Trigonal Cu6As2O6SeS from first principles

Cu6As2O6SeS was derived from Ag3NO3Se (R3c) by replacing 50% of the Se by S in an ordered pattern, then replacing N by As, then replacing Ag by Cu.

Method
Our DFT code relaxed the cell in r2SCAN, with our DFT code's soft PAW datasets, plane waves to 500 eV, Gaussian smearing of 0.1 eV. A copy was also relaxed with the hybrid HSE06 (our DFT code).

Computing times, on virtual CPUs of a shared AMD EPYC server
Method | k-points | One run
r2SCAN (our DFT code) | 5×5×5 | 2.3 min on 1 CPU
r2SCAN (our DFT code, second run) | 5×5×5 | 96 s on 1 CPU
HSE06 (our DFT code) | 5×5×5 | 82 s on 8 CPUs
One run is the wall time to compute the 16-atom cell from scratch, at fixed geometry with those k-points, plus any analysis of its bands, orbitals and charges, which differs between methods.

An atom moved by 1.3 Å as the cell relaxed, so its bonds may not be those that it was built with. The cell's proportions changed by 48% as it relaxed. A machine-learned potential finds that this structure, once disturbed, distorts and gains at least 61 meV per atom. The formation energy's elemental references include the S8 molecule. The density of states is a broadened average over interpolated bands, and can be 20% or more from the value at the Fermi level itself. A review of the runs doubts the band gap, volume per atom and formation energy from HSE06 (our DFT code), as this method may have relaxed the cell to another structure than the given one.

Structure
The crystal is trigonal (R3). Its primitive cell in POSCAR format:
Cu6As2O6SeS
1.0
3.8513 2.2235 5.4957
-3.8513 2.2235 5.4957
0 -4.4471 5.4957
As O S Se Cu
2 6 1 1 6
Direct
0.1267 0.1267 0.1267
0.4951 0.4951 0.4951
0.2845 0.4887 0.1206
0.1206 0.2845 0.4887
0.4887 0.1206 0.2845
0.5001 0.8567 0.8259
0.8567 0.8259 0.5001
0.8259 0.5001 0.8567
0.2712 0.2712 0.2712
0.6781 0.6781 0.6781
0.137 0.3386 0.7571
0.7571 0.137 0.3386
0.3386 0.7571 0.137
0.1522 0.7096 0.5034
0.7096 0.5034 0.1522
0.5034 0.1522 0.7096

Stability
At 0 K, r2SCAN finds it unstable, with imaginary vibration at the zone centre (down to 54i cm⁻¹).

Properties
Property | r2SCAN | HSE06
Formation energy (eV/atom) | −0.369 | −0.377
Volume per atom (Å³) | 17.65 | 17.27
Density of states within 0.4 eV of E_F (states/eV per atom) | 0.38 | n/a
Highest phonon at Γ (cm⁻¹) | 1065 | n/a

It has no band gap in r2SCAN, and the states at the Fermi level are mainly As p and Cu d. Local-orbital PBEsol in the program SIESTA has no result, as its relaxation didn't settle in 14 steps. The hybrid HISS+SOC in our DFT code has no result, as its relaxation didn't settle in 14 steps.